Relaxed structures: TiPd3

In TiPd3, one Ti atom in 8 was replaced by Ni or Ga. All runs used one cell of 32 atoms, in which the atoms and the lattice relaxed.

Ni substituting for Ti in TiPd3 (Pm-3m), 1 in 8, spin-polarized, relaxed in r2SCAN (VASP):
{"group": "Pm-3m", "cell": {"a": 7.78}, "sites": [["Ni", "1a", 0, 0, 0], ["Pd", "12i", 0, 0.2503, 0.2503], ["Pd", "12j", 0.25, 0.25, 0.5], ["Ti", "1b", 0.5, 0.5, 0.5], ["Ti", "3c", 0, 0.5, 0.5], ["Ti", "3d", 0, 0, 0.5]]}

Ni substituting for Ti in TiPd3 (Pm-3m), 1 in 8, spin-polarized, relaxed in PBEsol (VASP):
{"group": "Pm-3m", "cell": {"a": 7.716}, "sites": [["Ni", "1a", 0, 0, 0], ["Pd", "12i", 0, 0.2502, 0.2502], ["Pd", "12j", 0.2499, 0.2499, 0.5], ["Ti", "1b", 0.5, 0.5, 0.5], ["Ti", "3c", 0, 0.5, 0.5], ["Ti", "3d", 0, 0, 0.5]]}

Ga substituting for Ti in TiPd3 (Pm-3m), 1 in 8, relaxed in r2SCAN (VASP):
{"group": "Pm-3m", "cell": {"a": 7.792}, "sites": [["Ga", "1a", 0, 0, 0], ["Pd", "12i", 0, 0.2515, 0.2515], ["Pd", "12j", 0.2502, 0.2502, 0.5], ["Ti", "1b", 0.5, 0.5, 0.5], ["Ti", "3c", 0, 0.5, 0.5], ["Ti", "3d", 0, 0, 0.5]]}

Ga substituting for Ti in TiPd3 (Pm-3m), 1 in 8, relaxed in PBEsol (VASP):
{"group": "Pm-3m", "cell": {"a": 7.729}, "sites": [["Ga", "1a", 0, 0, 0], ["Pd", "12i", 0, 0.2516, 0.2516], ["Pd", "12j", 0.2502, 0.2502, 0.5], ["Ti", "1b", 0.5, 0.5, 0.5], ["Ti", "3c", 0, 0.5, 0.5], ["Ti", "3d", 0, 0, 0.5]]}
